Computed properties of CaTaNb2O6 (Amm2)

CaTaNb2O6 was modelled from BaTaNb2O6 (Cm; itself made from BaNb3O6 by substitution) by replacing Ba by Ca.

Method
PBEsol: plane-wave DFT (GPAW), gave the structure

Computing times, on virtual CPUs of a shared server
Method | k-points | One run
PBEsol (GPAW) | 6×6×11 | 4.3 min on 8 CPUs
One run is the wall time to compute the 10-atom cell from scratch, at fixed geometry with those k-points, plus any analysis of its bands, orbitals and charges, which differs between methods.

The density of states is a broadened average over interpolated bands, and can be 20% or more from the value at the Fermi level itself.

Structure
Orthorhombic, Amm2 (No. 38), with a = 2.895 Å, b = 11.660 Å, c = 7.321 Å
O 4d (0, 0.3899, 0.147), 4e (1/2, 0.1051, 0.313), 4e (1/2, 0.3193, 0.481)
Nb 4e (1/2, 0.2625, 0.233)
Ca 2a (0, 0, 0.125)
Ta 2b (1/2, 0, 0.525)

Properties
Property | PBEsol
Formation energy (eV/atom) | −2.378
Volume per atom (Å³) | 12.36
Density of states at E_F (states/eV per atom) | 0.31

It has no band gap in PBEsol, and the states at the Fermi level are mainly Nb d and Ta d. The machine-learned potential MACE-MPA-0 has no result, as it relaxes the parent to another structure.